Crystal record: Al4InNPAs3 (Cm)

This crystal was built from Ga5NPAs3 (Cm; itself made from GaAs by substitution) by replacing 80% of the Ga by Al in an ordered pattern, then replacing Ga by In.

How was it computed?
Structure relaxed by r2SCAN in our DFT code. Relaxed separately: the hybrid HSE06 (our DFT code).

Computing times, on virtual CPUs of a shared AMD EPYC server
Method | k-points | One run
r2SCAN (our DFT code) | 7×7×7 | 2.9 min on 1 CPU
r2SCAN+SOC (our DFT code) | 7×7×7 | 3.1 min on 4 CPUs
TASK (VASP) | 7×7×7 | not given
HSE06 (our DFT code) | 4×4×4 | 89 s on 2 CPUs
LC-ωPBE (our DFT code) | 4×4×4 | 2.3 min on 2 CPUs
One run is the wall time to compute the 10-atom cell from scratch, at fixed geometry with those k-points, plus any analysis of its bands, orbitals and charges, which differs between methods. Semilocal runs correct the energies, forces and stresses of HSE06 (our DFT code) and LC-ωPBE (our DFT code) for a coarse k-mesh, and a single run's time leaves them out.

The formation energy's elemental references include orthorhombic P. The HSE06 k-mesh is coarse, which can put its gap about 0.05 eV off.

Where are the atoms?
The crystal is monoclinic (Cm). Its primitive cell in JSON:
{"lattice_angstrom": [[0.0, -3.911, 0.0], [-6.3678, 1.9555, 0.0015], [-1.7351, 1.9555, -8.2179]], "species": ["N", "P", "Al", "Al", "Al", "Al", "In", "As", "As", "As"], "fractional": [[0.7844, 0.1477, 0.4211], [0.2065, 0.3408, 0.0722], [0.0021, 0.0009, 0.0032], [0.6292, 0.8583, 0.4002], [0.1975, 0.5793, 0.8157], [0.7975, 0.3643, 0.2306], [0.3752, 0.197, 0.5535], [0.3969, 0.9493, 0.8445], [0.005, 0.7471, 0.2629], [0.6057, 0.5653, 0.646]]}

What does the calculation predict?
Property | Method and value
Band gap (eV) | r2SCAN gives 1.11, HSE06 gives 1.45
Formation energy (eV/atom) | r2SCAN gives −0.616, HSE06 gives −0.576
Volume per atom (Å³) | r2SCAN gives 20.47, HSE06 gives 20.44

In r2SCAN the gap is nearly direct; the valence edge is mainly As p. LC-ωPBE typically makes a semiconductor's gap 4.5 eV too wide. The hybrid LC-ωPBE in our DFT code disagrees on the band gap, giving 6.03 eV. PBEsol in our DFT code disagrees on the band gap, giving 0.65 eV.

What is known of its stability?
At 0 K, r2SCAN finds no imaginary vibration at the zone centre.